Computed properties of MoW2O9 (P-3m1)

This crystal was modelled from WO3 (Pm-3m) by replacing 33.3% of the W by Mo in an ordered pattern.

Method
PBEsol: plane-wave DFT (our DFT code), gave the structure
HSE06@PBE: hybrid DFT (GPAW), at the PBEsol geometry
PET-OMAD-S: machine-learned potential, relaxed for itself

Computing times, on virtual CPUs of a shared Intel Xeon (Granite Rapids) server
Method | k-points | One run
PBEsol (our DFT code) | 7×7×5 | 46 s on 1 CPU
LAK (VASP) | 7×7×5 | not given
HSE06@PBE (GPAW) | 4×4×3 | not given
PET-OMAD-S | n/a | under 1 s on 1 CPU
One run is the wall time to compute the 12-atom cell from scratch, at fixed geometry with those k-points, plus any analysis of its bands, orbitals and charges, which differs between methods.

A machine-learned potential finds that this structure, once disturbed, distorts and gains at least 7 meV per atom. The HSE06@PBE k-mesh misses a band edge, which was reached by a step of 0.38 eV along the PBEsol bands. Spin-orbit coupling is left out of the properties listed below, though the crystal holds W. A review of the runs doubts the band gap from HSE06@PBE (GPAW), as the step to a band edge, which was taken from another method's bands, may not hold here.

Properties
Property | Method and value
Band gap (eV) | PBEsol gives 0.32, HSE06@PBE gives 1.90
Formation energy (eV/atom) | PBEsol gives −2.082
Volume per atom (Å³) | PBEsol gives 13.67, PET-OMAD-S gives 13.73
Bulk modulus (GPa) | PET-OMAD-S gives 227

In PBEsol the gap is indirect; the valence edge is mainly O p; the conduction edge is mainly W d and Mo d.

Stability
At 0 K, PBEsol finds it unstable, with imaginary vibration at the zone centre (down to 329i cm⁻¹).

Structure
The crystal is trigonal (P-3m1). Its primitive cell in POSCAR format:
MoW2O9
1.0
3.7958 0 3.7958
0 3.7958 3.7958
-3.7954 -3.7954 3.7954
O Mo W
9 1 2
Direct
0.1664 0.1664 0.1662
0.5 0.5 0.5
0.8336 0.8336 0.8338
0.8336 0.3328 0.8338
0.1664 0.6672 0.1662
0.5 0 0.5
0.3328 0.8336 0.8338
0.6672 0.1664 0.1662
0 0.5 0.5
0 0 0
0.3333 0.3333 0.3328
0.6667 0.6667 0.6672

Mo has 6 O at 1.89 Å; W has 6 O at 1.90 Å.